Computed properties of Ti4Ni3Pt3 (Amm2)

This crystal was built from Ti2Pd3 (Cmcm) by replacing Pd by Pt, then making a 1 + 1 superlattice of Pt and Ni (001) planes.

Structure relaxed by r2SCAN in our DFT code. Relaxed separately: the hybrid HSE06 (our DFT code), PBEsol (our DFT code) and the machine-learned potential MACE-MPA-0.

Computing times, on virtual CPUs of a shared AMD EPYC server
Method | k-points | One run
r2SCAN (our DFT code) | 7×7×7 | 2 min on 1 CPU
r2SCAN (VASP) | 7×7×7 | not given
PBEsol (our DFT code) | 7×7×7 | 74 s on 1 CPU
r2SCAN-L (VASP) | 7×7×7 | not given
r2SCAN (our DFT code, second run) | 7×7×7 | 65 s on 1 CPU
HSE06 (our DFT code) | 7×7×7 | 90 s on 8 CPUs
MACE-MPA-0 | n/a | under 1 s on 1 CPU
One run is the wall time to compute the 10-atom cell from scratch, at fixed geometry with those k-points, plus any analysis of its bands, orbitals and charges, which differs between methods.

The properties listed below are for a state with no moment on Ni. HSE06 tends to make a metal's bands too wide and its moments too large, so a GGA is often nearer to measurement. The density of states is a broadened average over interpolated bands, and can be 20% or more from the value at the Fermi level itself.

Orthorhombic, Amm2 (No. 38), with a = 4.426 Å, b = 13.877 Å, c = 4.649 Å
Ti 4d (0, 0.1092, 0.231), 4e (1/2, 0.3933, 0.280)
Ni 2a (0, 0, 0.685), 4d (0, 0.3078, 0.201)
Pt 2b (1/2, 0, 0.301), 4e (1/2, 0.1996, 0.296)

At 0 K, MACE-MPA-0 finds no imaginary vibration in a supercell of 40 atoms.

Method | Formation energy (eV/atom) | Volume per atom (Å³) | Bulk modulus (GPa) | Density of states within 0.4 eV of E_F (states/eV per atom)
r2SCAN | −0.700 | 14.28 | n/a | 0.65
HSE06 | −0.743 | 14.22 | n/a | 0.44
PBEsol | −0.677 | 14.02 | n/a | 0.75
MACE-MPA-0 | −0.650 | 14.52 | 150 | n/a

It has no band gap in r2SCAN, and the states at the Fermi level are mainly Ti d and Ni d. It has none in HSE06 either.